Relaxed structures: Sr3PtPd8

In Sr3PtPd8, one Pd atom in 24 (7-fold site) was replaced by Ag or Cd. All runs used one cell of 36 atoms, in which the atoms and the lattice relaxed.

Sr3PtPd8 (C2/m), relaxed in HSE06:
{"group": "C2/m", "cell": {"a": 9.49, "b": 5.476, "c": 9.522, "beta": 109.37}, "sites": [["Pd", "4i", 0.0841, 0.5, 0.2522], ["Pd", "4i", 0.1681, 0.5, 0.0033], ["Pd", "8j", 0.1662, 0.2496, 0.7475], ["Pt", "2d", 0, 0.5, 0.5], ["Sr", "2a", 0, 0, 0], ["Sr", "4i", 0.1399, 0, 0.4199]]}

Ag substituting for Pd (7-fold site) in Sr3PtPd8 (C2/m), 1 in 24, relaxed in r2SCAN:
36
Lattice="0.023 -9.4732 0.0064 -8.2149 -4.7167 -0.0053 -0.0169 3.1638 -8.9668" pbc="T T T"
Sr -5.472 -6.279 -8.941
Pd -8.22 -4.72 -8.94
Pd -2.713 -4.735 -8.934
Pd -5.414 -0.026 -8.936
Sr -0.025 3.152 -8.945
Pd -6.837 -8.663 -6.75
Pd -4.101 -8.669 -6.71
Pd -8.216 -6.284 -6.716
Pd -2.733 -6.304 -6.715
Pd -6.855 -3.928 -6.723
Pd -4.11 -3.935 -6.741
Pd -1.372 -3.945 -6.705
Pd -5.489 -1.56 -6.713
Pd -1.38 0.794 -6.728
Sr -5.473 -6.295 -5.2
Sr 0.006 -6.308 -5.205
Sr -2.746 -1.574 -5.206
Pt -8.205 -7.872 -4.49
Pt -2.729 -7.886 -4.479
Pt -5.477 -3.145 -4.489
Sr -5.452 -9.435 -3.792
Sr -2.733 -4.729 -3.776
Sr -0.016 -0.019 -3.792
Pd -1.366 -7.091 -2.252
Pd -5.466 -4.735 -2.262
Pd -0.002 -4.73 -2.251
Pd -4.093 -2.357 -2.263
Ag -6.831 -11.821 -2.168
Pd -2.722 -9.467 -2.243
Pd -6.839 -7.085 -2.248
Pd -4.108 -7.102 -2.233
Pd -1.364 -2.351 -2.242
Pd -5.485 -6.28 -0.034
Pd -0.063 -6.272 -0.014
Sr -2.728 -4.735 -0.001
Pd -2.756 -1.572 -0.036

Ag substituting for Pd (7-fold site) in Sr3PtPd8 (C2/m), 1 in 24, relaxed in PBEsol:
36
Lattice="0.0198 -9.3947 0.006 -8.1431 -4.6802 -0.0056 -0.016 3.1372 -8.8678" pbc="T T T"
Sr -0.001 -6.264 -8.841
Sr -5.429 -6.235 -8.844
Pd -8.151 -4.681 -8.845
Pd -2.697 -4.693 -8.838
Pd -5.369 -0.024 -8.843
Pd -6.78 -8.593 -6.677
Pd -6.797 -3.897 -6.651
Pd -4.074 -3.904 -6.666
Pd -1.367 0.788 -6.654
Pd -4.069 -8.6 -6.638
Pd -2.711 -6.252 -6.643
Pd -8.146 -6.234 -6.645
Pd -1.362 -3.913 -6.633
Pd -5.44 -1.548 -6.643
Sr 0.004 -6.256 -5.141
Sr -5.427 -6.247 -5.138
Sr -2.721 -1.561 -5.143
Pt -8.134 -7.808 -4.441
Pt -2.709 -7.822 -4.43
Pt -5.423 -3.124 -4.44
Sr -5.408 -9.362 -3.754
Sr -0.013 -0.016 -3.753
Sr -2.709 -4.691 -3.74
Ag -6.775 -11.724 -2.154
Pd -2.7 -9.39 -2.216
Pd -6.779 -7.029 -2.222
Pd -4.075 -7.047 -2.208
Pd -1.36 -7.03 -2.224
Pd -5.415 -4.7 -2.233
Pd -0.008 -4.689 -2.223
Pd -4.054 -2.341 -2.235
Pd -1.351 -2.329 -2.217
Pd -5.435 -6.235 -0.029
Pd -0.063 -6.223 -0.011
Sr -2.707 -4.696 0
Pd -2.727 -1.561 -0.031

Ag substituting for Pd (7-fold site) in Sr3PtPd8 (C2/m), 1 in 24, relaxed in HSE06:
36
Lattice="0.0539 -9.4739 0.0014 -8.2343 -4.6903 -0.0051 -0.0243 3.1593 -9.0113" pbc="T T T"
Sr -5.462 -6.25 -8.981
Pd -8.213 -4.712 -8.993
Pd -2.676 -4.746 -8.989
Pd -5.414 -0.026 -8.983
Sr -0.042 3.133 -8.984
Pd -6.834 -8.643 -6.787
Pd -4.114 -3.924 -6.774
Pd -1.387 0.794 -6.758
Pd -4.087 -8.658 -6.725
Pd -8.227 -6.265 -6.732
Pd -2.723 -6.299 -6.732
Pd -6.869 -3.909 -6.735
Pd -1.361 -3.944 -6.722
Pd -5.505 -1.545 -6.723
Sr -5.473 -6.277 -5.237
Sr 0.025 -6.31 -5.246
Sr -2.754 -1.57 -5.244
Pt -8.211 -7.852 -4.515
Pt -2.712 -7.877 -4.505
Pt -5.502 -3.123 -4.509
Sr -5.437 -9.408 -3.812
Sr -2.729 -4.722 -3.788
Sr -0.023 -0.032 -3.811
Pd -2.702 -9.461 -2.282
Pd -6.843 -7.064 -2.284
Pd -1.339 -7.096 -2.29
Pd -5.481 -4.715 -2.295
Pd 0.023 -4.736 -2.288
Pd -1.365 -2.357 -2.259
Pd -4.11 -2.339 -2.296
Ag -6.819 -11.802 -2.17
Pd -4.096 -7.083 -2.246
Pd -2.733 -11.029 -0.031
Pd -0.057 -6.264 -0.013
Pd -5.516 -6.241 -0.03
Sr -2.723 -4.731 -0.001

Cd substituting for Pd (7-fold site) in Sr3PtPd8 (C2/m), 1 in 24, relaxed in r2SCAN:
36
Lattice="0.0101 -9.4927 0.0118 -8.2247 -4.7376 -0.011 -0.0217 3.1753 -8.9854" pbc="T T T"
Pd -8.237 -4.759 -8.968
Pd -2.704 -4.737 -8.953
Sr -2.755 -1.576 -8.983
Pd -5.412 -0.036 -8.955
Sr -5.467 -6.254 -8.936
Sr -0.051 3.12 -8.946
Pd -6.859 -8.681 -6.771
Pd -4.128 -3.938 -6.758
Pd -1.393 0.792 -6.753
Pd -4.125 -8.681 -6.72
Pd -8.235 -6.307 -6.733
Pd -2.754 -6.314 -6.732
Pd -6.873 -3.941 -6.748
Pd -1.387 -3.949 -6.711
Pd -5.507 -1.564 -6.728
Sr -5.487 -6.3 -5.216
Sr -0.017 -6.315 -5.229
Sr -2.766 -1.583 -5.227
Pt -8.221 -7.904 -4.501
Pt -2.739 -7.899 -4.487
Pt -5.521 -3.14 -4.499
Sr -5.448 -9.42 -3.825
Sr -2.746 -4.738 -3.779
Sr -0.044 -0.056 -3.83
Pd -8.206 -9.486 -2.272
Pd -6.85 -7.111 -2.25
Pd -1.355 -7.127 -2.264
Pd -5.496 -4.753 -2.269
Pd -4.109 -2.349 -2.272
Pd -2.734 -9.49 -2.242
Pd -4.109 -7.111 -2.23
Pd -1.372 -2.371 -2.242
Cd -6.842 -11.859 -2.115
Pd -5.495 -6.279 -0.036
Pd -0.08 -6.285 -0.003
Pd -2.777 -1.589 -0.041

Cd substituting for Pd (7-fold site) in Sr3PtPd8 (C2/m), 1 in 24, relaxed in PBEsol:
36
Lattice="0.0122 -9.4108 0.0105 -8.1535 -4.6949 -0.0114 -0.0222 3.1468 -8.8865" pbc="T T T"
Pd -8.168 -4.711 -8.872
Pd -2.687 -4.694 -8.858
Sr -2.732 -1.562 -8.885
Pd -5.36 -0.037 -8.86
Sr -5.425 -6.211 -8.842
Sr -0.046 3.103 -8.846
Pd -6.799 -8.605 -6.702
Pd -2.728 -6.26 -6.66
Pd -6.814 -3.905 -6.675
Pd -4.091 -3.905 -6.685
Pd -5.46 -1.549 -6.655
Pd -1.381 0.788 -6.678
Pd -4.088 -8.607 -6.648
Pd -1.375 -3.916 -6.638
Pd -0.011 -1.554 -6.648
Sr -0.015 -6.261 -5.166
Sr -5.44 -6.249 -5.154
Sr -2.739 -1.567 -5.163
Pt -8.148 -7.832 -4.453
Pt -5.462 -3.119 -4.452
Pt -2.716 -7.833 -4.439
Sr -5.403 -9.345 -3.787
Sr -0.038 -0.05 -3.79
Sr -2.721 -4.699 -3.745
Pd -8.145 -9.398 -2.245
Pd -2.707 -9.408 -2.217
Pd -4.077 -7.057 -2.206
Pd -1.352 -7.059 -2.236
Pd -6.79 -7.049 -2.225
Pd -5.439 -4.715 -2.243
Pd -4.065 -2.334 -2.247
Pd -1.357 -2.343 -2.218
Cd -6.784 -11.755 -2.101
Pd -5.445 -6.231 -0.032
Pd -0.085 -6.226 0
Pd -2.747 -1.574 -0.036

Cd substituting for Pd (7-fold site) in Sr3PtPd8 (C2/m), 1 in 24, relaxed in HSE06:
36
Lattice="0.0245 -9.4955 0.009 -8.2385 -4.7265 -0.0115 -0.0255 3.1736 -9.0423" pbc="T T T"
Sr -5.459 -6.228 -8.989
Pd -8.228 -4.759 -9.035
Pd -2.694 -4.744 -9.016
Sr -2.747 -1.578 -9.04
Pd -5.419 -0.037 -9.017
Sr -0.075 3.097 -9.001
Pd -6.859 -8.675 -6.808
Pd -8.245 -6.304 -6.763
Pd -2.752 -6.314 -6.757
Pd -6.886 -3.932 -6.773
Pd -4.135 -3.931 -6.785
Pd -5.521 -1.558 -6.751
Pd -1.4 0.789 -6.793
Pd -4.12 -8.679 -6.745
Pd -1.382 -3.948 -6.741
Sr -5.491 -6.29 -5.26
Sr -0.01 -6.318 -5.276
Sr -2.774 -1.583 -5.272
Pt -8.227 -7.899 -4.532
Pt -2.73 -7.897 -4.516
Pt -5.551 -3.123 -4.522
Sr -5.44 -9.4 -3.852
Sr -0.055 -0.07 -3.858
Sr -2.744 -4.737 -3.796
Pd -8.195 -9.485 -2.307
Pd -2.728 -9.489 -2.278
Pd -6.856 -7.1 -2.287
Pd -1.332 -7.14 -2.294
Pd -5.513 -4.74 -2.304
Pd -1.379 -2.384 -2.264
Pd -4.126 -2.338 -2.307
Pd -4.099 -7.093 -2.249
Cd -6.836 -11.857 -2.129
Pd -2.783 -11.075 -0.027
Pd -5.519 -6.251 -0.03
Pd -0.051 -6.295 0
